Monoclinic InAl7P2As6 from first principles

The starting structure is that of AlAs (F-43m), with 1/4 of the As replaced by P and 1/8 of the Al replaced by In in one ordered arrangement.

How was it computed?
VASP relaxed the cell in HSE06, with PBE PAW potentials (Al, P, As, In_d), a 450 eV cutoff, Gaussian smearing of 0.02 eV, 25% exact exchange screened at 0.2 1/Å, and energies, forces and stresses corrected to twice the k-points along each axis by r2SCAN's change. A copy was also relaxed with r2SCAN (VASP).

Computing times, on virtual CPUs of a shared Intel Xeon server
Method | k-points | One run
HSE06 (VASP) | 3×5×2 | 6.4 min on 16 CPUs
r2SCAN (VASP) | 4×6×2 | 4.6 min on 2 CPUs
LAK (VASP) | 4×6×2 | 7.6 min on 2 CPUs
HLE17 (VASP) | 4×6×2 | 43 min on 1 CPU
SCAN0 (VASP) | 2×3×1 | 3.5 min on 2 CPUs
One run is the wall time to compute the 16-atom cell from scratch, at fixed geometry with those k-points, plus any analysis of its bands, orbitals and charges, which differs between methods. Semilocal runs correct the energies, forces and stresses of HSE06 (VASP) for a coarse k-mesh, and a single run's time leaves them out.

The formation energy's elemental references include orthorhombic P. The HSE06 k-mesh is coarse, which can put its gap about 0.05 eV off.

What does the calculation predict?
Band gap (eV): HSE06 gives 2.08, r2SCAN gives 1.75
Formation energy (eV/atom): HSE06 gives −0.615, r2SCAN gives −0.617
Volume per atom (Å³): HSE06 gives 22.85, r2SCAN gives 22.87

In HSE06 the gap is indirect; the valence edge is mainly As p and P p. SCAN0 typically makes a semiconductor's gap 0.7 eV too wide. The hybrid SCAN0 in the program VASP disagrees on the band gap, giving 2.97 eV. The machine-learned potential PET-OMAD-S disagrees on the formation energy, giving −0.424 eV/atom.

What is known of its stability?
At 0 K, the machine-learned potential PET-OMAD-S finds no imaginary vibration in a supercell of 64 atoms.

Where are the atoms?
The crystal is monoclinic (Pm). Its primitive cell in POSCAR format:
InAl7P2As6
1.0
6.952 0 0.0036
0 4.0146 0
-2.3106 0 13.0999
Al P As In
7 2 6 1
Direct
0.7393 0.5 0.7472
0.502 0 0.5059
0.255 0.5 0.2538
0.5054 0.5 0.9975
0.2567 0 0.7457
0 0.5 0.5012
0.7484 0 0.2527
0.7933 0.5 0.9278
0.5632 0 0.687
0.3161 0.5 0.4417
0.0651 0 0.1959
0.3263 0 0.9325
0.0607 0.5 0.6887
0.811 0 0.44
0.5639 0.5 0.1863
0.9934 0 0.996